Relaxed structures: Ti3Sn

Shear strain was applied to Ti3Sn between [100] and [010]. The strain is the decrease of the right angle between them, in hundredths of a radian. Only the atoms relaxed in the strained cells.

Ti3Sn (Cmcm), +1.12% shear strain between [100] and [010], relaxed in r2SCAN:
{"group": "P2_1/m", "cell": {"a": 5.734, "b": 4.736, "c": 5.949, "beta": 118.17}, "sites": [["Sn", "2e", 0.3326, 0.25, 0.6652], ["Ti", "2e", 0.1667, 0.75, 0.8555], ["Ti", "2e", 0.1778, 0.75, 0.3574], ["Ti", "2e", 0.3185, 0.25, 0.1481]]}

Ti3Sn (Cmcm), +1.12% shear strain between [100] and [010], relaxed in HSE06:
{"group": "P2_1/m", "cell": {"a": 5.7, "b": 4.72, "c": 5.932, "beta": 118.07}, "sites": [["Sn", "2e", 0.3322, 0.25, 0.665], ["Ti", "2e", 0.1689, 0.75, 0.8572], ["Ti", "2e", 0.1795, 0.75, 0.36], ["Ti", "2e", 0.319, 0.25, 0.147]]}

Ti3Sn (Cmcm), +2.25% shear strain between [100] and [010], relaxed in r2SCAN:
{"group": "P2_1/m", "cell": {"a": 5.734, "b": 4.736, "c": 5.921, "beta": 117.67}, "sites": [["Sn", "2e", 0.3325, 0.25, 0.6654], ["Ti", "2e", 0.1645, 0.75, 0.8573], ["Ti", "2e", 0.1771, 0.75, 0.3576], ["Ti", "2e", 0.3225, 0.25, 0.1504]]}

Ti3Sn (Cmcm), +2.25% shear strain between [100] and [010], relaxed in PBEsol:
{"group": "P2_1/m", "cell": {"a": 5.696, "b": 4.692, "c": 5.864, "beta": 117.76}, "sites": [["Sn", "2e", 0.3329, 0.25, 0.6652], ["Ti", "2e", 0.1638, 0.75, 0.8558], ["Ti", "2e", 0.1749, 0.75, 0.3545], ["Ti", "2e", 0.3218, 0.25, 0.1502]]}

Ti3Sn (Cmcm), +2.25% shear strain between [100] and [010], relaxed in HSE06:
{"group": "P2_1/m", "cell": {"a": 5.701, "b": 4.72, "c": 5.904, "beta": 117.57}, "sites": [["Sn", "2e", 0.3318, 0.25, 0.6652], ["Ti", "2e", 0.1668, 0.75, 0.8595], ["Ti", "2e", 0.1794, 0.75, 0.3603], ["Ti", "2e", 0.3231, 0.25, 0.1497]]}

Ti3Sn (Cmcm), +3.38% shear strain between [100] and [010], relaxed in r2SCAN:
{"group": "P2_1/m", "cell": {"a": 5.735, "b": 4.736, "c": 5.893, "beta": 117.16}, "sites": [["Sn", "2e", 0.3322, 0.25, 0.6659], ["Ti", "2e", 0.1614, 0.75, 0.8593], ["Ti", "2e", 0.1768, 0.75, 0.358], ["Ti", "2e", 0.3272, 0.25, 0.1535]]}

Ti3Sn (Cmcm), +3.38% shear strain between [100] and [010], relaxed in PBEsol:
{"group": "P2_1/m", "cell": {"a": 5.696, "b": 4.692, "c": 5.836, "beta": 117.26}, "sites": [["Sn", "2e", 0.3329, 0.25, 0.6655], ["Ti", "2e", 0.1612, 0.75, 0.8573], ["Ti", "2e", 0.174, 0.75, 0.3546], ["Ti", "2e", 0.3258, 0.25, 0.1525]]}

Ti3Sn (Cmcm), +3.38% shear strain between [100] and [010], relaxed in HSE06:
{"group": "P2_1/m", "cell": {"a": 5.701, "b": 4.72, "c": 5.875, "beta": 117.07}, "sites": [["Sn", "2e", 0.3309, 0.25, 0.666], ["Ti", "2e", 0.1631, 0.75, 0.8625], ["Ti", "2e", 0.1804, 0.75, 0.3611], ["Ti", "2e", 0.329, 0.25, 0.1541]]}
